Relaxed structures: Cu3Zn

In Cu3Zn, one Cu atom in 24 (site 2 of 2) was replaced by Ni, Ag or Au. All runs used one cell of 32 atoms, in which the atoms and the lattice relaxed.

Cu3Zn (I4/mmm), relaxed in r2SCAN:
{"group": "I4/mmm", "cell": {"a": 3.594, "c": 7.375}, "sites": [["Cu", "2a", 0, 0, 0], ["Cu", "4d", 0, 0.5, 0.25], ["Zn", "2b", 0, 0, 0.5]]}

Cu3Zn (I4/mmm), relaxed in PBEsol:
{"group": "I4/mmm", "cell": {"a": 3.582, "c": 7.342}, "sites": [["Cu", "2a", 0, 0, 0], ["Cu", "4d", 0, 0.5, 0.25], ["Zn", "2b", 0, 0, 0.5]]}

Cu3Zn (I4/mmm), relaxed in r2SCAN+rVV10:
{"group": "I4/mmm", "cell": {"a": 3.581, "c": 7.334}, "sites": [["Cu", "2a", 0, 0, 0], ["Cu", "4d", 0, 0.5, 0.25], ["Zn", "2b", 0, 0, 0.5]]}

Cu3Zn (I4/mmm), relaxed in HSE06:
{"group": "I4/mmm", "cell": {"a": 3.698, "c": 7.313}, "sites": [["Cu", "2a", 0, 0, 0], ["Cu", "4d", 0, 0.5, 0.25], ["Zn", "2b", 0, 0, 0.5]]}

Ni substituting for Cu (site 2 of 2) in Cu3Zn (I4/mmm), 1 in 24, relaxed in r2SCAN:
{"group": "P-4m2", "cell": {"a": 7.185, "c": 7.353}, "sites": [["Cu", "1a", 0, 0, 0], ["Cu", "1c", 0.5, 0.5, 0.5], ["Cu", "1d", 0, 0, 0.5], ["Cu", "2g", 0, 0.5, 0.5007], ["Cu", "2g", 0, 0.5, 0.9998], ["Cu", "4h", 0.2502, 0.2502, 0], ["Cu", "4i", 0.2505, 0.2505, 0.5], ["Cu", "4j", 0, 0.2513, 0.75], ["Cu", "4k", 0.2499, 0.5, 0.2485], ["Ni", "1b", 0.5, 0.5, 0], ["Zn", "4j", 0, 0.2498, 0.2504], ["Zn", "4k", 0.253, 0.5, 0.7527]]}

Ni substituting for Cu (site 2 of 2) in Cu3Zn (I4/mmm), 1 in 24, relaxed in PBEsol:
{"group": "P-4m2", "cell": {"a": 7.162, "c": 7.317}, "sites": [["Cu", "1a", 0, 0, 0], ["Cu", "1c", 0.5, 0.5, 0.5], ["Cu", "1d", 0, 0, 0.5], ["Cu", "2g", 0, 0.5, 0.5006], ["Cu", "2g", 0, 0.5, 0.9998], ["Cu", "4h", 0.2502, 0.2502, 0], ["Cu", "4i", 0.2505, 0.2505, 0.5], ["Cu", "4j", 0, 0.2511, 0.75], ["Cu", "4k", 0.25, 0.5, 0.2485], ["Ni", "1b", 0.5, 0.5, 0], ["Zn", "4j", 0, 0.2498, 0.2504], ["Zn", "4k", 0.2528, 0.5, 0.7525]]}

Ni substituting for Cu (site 2 of 2) in Cu3Zn (I4/mmm), 1 in 24, relaxed in r2SCAN+rVV10:
{"group": "P-4m2", "cell": {"a": 7.162, "c": 7.305}, "sites": [["Cu", "1a", 0, 0, 0], ["Cu", "1c", 0.5, 0.5, 0.5], ["Cu", "1d", 0, 0, 0.5], ["Cu", "2g", 0, 0.5, 0.5006], ["Cu", "2g", 0, 0.5, 0.9998], ["Cu", "4h", 0.2502, 0.2502, 0], ["Cu", "4i", 0.2505, 0.2505, 0.5], ["Cu", "4j", 0, 0.2512, 0.75], ["Cu", "4k", 0.2499, 0.5, 0.2485], ["Ni", "1b", 0.5, 0.5, 0], ["Zn", "4j", 0, 0.2498, 0.2504], ["Zn", "4k", 0.2529, 0.5, 0.7525]]}

Ni substituting for Cu (site 2 of 2) in Cu3Zn (I4/mmm), 1 in 24, relaxed in HSE06:
{"group": "P-4m2", "cell": {"a": 7.297, "c": 7.453}, "sites": [["Cu", "1a", 0, 0, 0], ["Cu", "1c", 0.5, 0.5, 0.5], ["Cu", "1d", 0, 0, 0.5], ["Cu", "2g", 0, 0.5, 0.5013], ["Cu", "2g", 0, 0.5, 0.9998], ["Cu", "4h", 0.2503, 0.2503, 0], ["Cu", "4i", 0.2508, 0.2508, 0.5], ["Cu", "4j", 0, 0.2521, 0.7499], ["Cu", "4k", 0.2493, 0.5, 0.2482], ["Ni", "1b", 0.5, 0.5, 0], ["Zn", "4j", 0, 0.2494, 0.2506], ["Zn", "4k", 0.2552, 0.5, 0.7541]]}

Ag substituting for Cu (site 2 of 2) in Cu3Zn (I4/mmm), 1 in 24, relaxed in r2SCAN:
{"group": "P-4m2", "cell": {"a": 7.229, "c": 7.415}, "sites": [["Ag", "1b", 0.5, 0.5, 0], ["Cu", "1a", 0, 0, 0], ["Cu", "1c", 0.5, 0.5, 0.5], ["Cu", "1d", 0, 0, 0.5], ["Cu", "2g", 0, 0.5, 0.0001], ["Cu", "2g", 0, 0.5, 0.4998], ["Cu", "4h", 0.2436, 0.2436, 0], ["Cu", "4i", 0.2491, 0.2491, 0.5], ["Cu", "4j", 0, 0.2492, 0.7492], ["Cu", "4k", 0.2448, 0.5, 0.2558], ["Zn", "4j", 0, 0.249, 0.251], ["Zn", "4k", 0.2451, 0.5, 0.7446]]}

Ag substituting for Cu (site 2 of 2) in Cu3Zn (I4/mmm), 1 in 24, relaxed in PBEsol:
{"group": "P-4m2", "cell": {"a": 7.204, "c": 7.38}, "sites": [["Ag", "1b", 0.5, 0.5, 0], ["Cu", "1a", 0, 0, 0], ["Cu", "1c", 0.5, 0.5, 0.5], ["Cu", "1d", 0, 0, 0.5], ["Cu", "2g", 0, 0.5, 0.0001], ["Cu", "2g", 0, 0.5, 0.4999], ["Cu", "4h", 0.2439, 0.2439, 0], ["Cu", "4i", 0.2491, 0.2491, 0.5], ["Cu", "4j", 0, 0.2493, 0.7492], ["Cu", "4k", 0.2449, 0.5, 0.2555], ["Zn", "4j", 0, 0.249, 0.251], ["Zn", "4k", 0.2454, 0.5, 0.7449]]}

Ag substituting for Cu (site 2 of 2) in Cu3Zn (I4/mmm), 1 in 24, relaxed in r2SCAN+rVV10:
{"group": "P-4m2", "cell": {"a": 7.202, "c": 7.373}, "sites": [["Ag", "1b", 0.5, 0.5, 0], ["Cu", "1a", 0, 0, 0], ["Cu", "1c", 0.5, 0.5, 0.5], ["Cu", "1d", 0, 0, 0.5], ["Cu", "2g", 0, 0.5, 0.0001], ["Cu", "2g", 0, 0.5, 0.4998], ["Cu", "4h", 0.2438, 0.2438, 0], ["Cu", "4i", 0.2491, 0.2491, 0.5], ["Cu", "4j", 0, 0.2492, 0.7492], ["Cu", "4k", 0.2448, 0.5, 0.2556], ["Zn", "4j", 0, 0.249, 0.2509], ["Zn", "4k", 0.2451, 0.5, 0.7447]]}

Ag substituting for Cu (site 2 of 2) in Cu3Zn (I4/mmm), 1 in 24, relaxed in HSE06:
{"group": "P-4m2", "cell": {"a": 7.424, "c": 7.364}, "sites": [["Ag", "1b", 0.5, 0.5, 0], ["Cu", "1a", 0, 0, 0], ["Cu", "1c", 0.5, 0.5, 0.5], ["Cu", "1d", 0, 0, 0.5], ["Cu", "2g", 0, 0.5, 0.0004], ["Cu", "2g", 0, 0.5, 0.4996], ["Cu", "4h", 0.2446, 0.2446, 0], ["Cu", "4i", 0.249, 0.249, 0.5], ["Cu", "4j", 0, 0.2494, 0.7493], ["Cu", "4k", 0.2448, 0.5, 0.2556], ["Zn", "4j", 0, 0.2489, 0.2509], ["Zn", "4k", 0.2449, 0.5, 0.7447]]}

Au substituting for Cu (site 2 of 2) in Cu3Zn (I4/mmm), 1 in 24, relaxed in r2SCAN:
{"group": "P-4m2", "cell": {"a": 7.232, "c": 7.421}, "sites": [["Au", "1b", 0.5, 0.5, 0], ["Cu", "1a", 0, 0, 0], ["Cu", "1c", 0.5, 0.5, 0.5], ["Cu", "1d", 0, 0, 0.5], ["Cu", "2g", 0, 0.5, 0.4995], ["Cu", "2g", 0, 0.5, 0], ["Cu", "4h", 0.2431, 0.2431, 0], ["Cu", "4i", 0.2493, 0.2493, 0.5], ["Cu", "4j", 0, 0.2497, 0.7489], ["Cu", "4k", 0.244, 0.5, 0.2558], ["Zn", "4j", 0, 0.2485, 0.2515], ["Zn", "4k", 0.2451, 0.5, 0.7443]]}

Au substituting for Cu (site 2 of 2) in Cu3Zn (I4/mmm), 1 in 24, relaxed in PBEsol:
{"group": "P-4m2", "cell": {"a": 7.207, "c": 7.384}, "sites": [["Au", "1b", 0.5, 0.5, 0], ["Cu", "1a", 0, 0, 0], ["Cu", "1c", 0.5, 0.5, 0.5], ["Cu", "1d", 0, 0, 0.5], ["Cu", "2g", 0, 0.5, 0.4996], ["Cu", "2g", 0, 0.5, 0.9999], ["Cu", "4h", 0.2433, 0.2433, 0], ["Cu", "4i", 0.2493, 0.2493, 0.5], ["Cu", "4j", 0, 0.2496, 0.7489], ["Cu", "4k", 0.2442, 0.5, 0.2555], ["Zn", "4j", 0, 0.2486, 0.2514], ["Zn", "4k", 0.2452, 0.5, 0.7445]]}

Au substituting for Cu (site 2 of 2) in Cu3Zn (I4/mmm), 1 in 24, relaxed in r2SCAN+rVV10:
{"group": "P-4m2", "cell": {"a": 7.206, "c": 7.378}, "sites": [["Au", "1b", 0.5, 0.5, 0], ["Cu", "1a", 0, 0, 0], ["Cu", "1c", 0.5, 0.5, 0.5], ["Cu", "1d", 0, 0, 0.5], ["Cu", "2g", 0, 0.5, 0.4995], ["Cu", "2g", 0, 0.5, 0], ["Cu", "4h", 0.2431, 0.2431, 0], ["Cu", "4i", 0.2493, 0.2493, 0.5], ["Cu", "4j", 0, 0.2496, 0.7489], ["Cu", "4k", 0.244, 0.5, 0.2557], ["Zn", "4j", 0, 0.2485, 0.2515], ["Zn", "4k", 0.245, 0.5, 0.7444]]}

Au substituting for Cu (site 2 of 2) in Cu3Zn (I4/mmm), 1 in 24, relaxed in HSE06:
{"group": "P-4m2", "cell": {"a": 7.352, "c": 7.505}, "sites": [["Au", "1b", 0.5, 0.5, 0], ["Cu", "1a", 0, 0, 0], ["Cu", "1c", 0.5, 0.5, 0.5], ["Cu", "1d", 0, 0, 0.5], ["Cu", "2g", 0, 0.5, 0.0001], ["Cu", "2g", 0, 0.5, 0.4997], ["Cu", "4h", 0.2437, 0.2437, 0], ["Cu", "4i", 0.2496, 0.2496, 0.5], ["Cu", "4j", 0, 0.2501, 0.7489], ["Cu", "4k", 0.2442, 0.5, 0.255], ["Zn", "4j", 0, 0.2483, 0.2516], ["Zn", "4k", 0.246, 0.5, 0.7453]]}
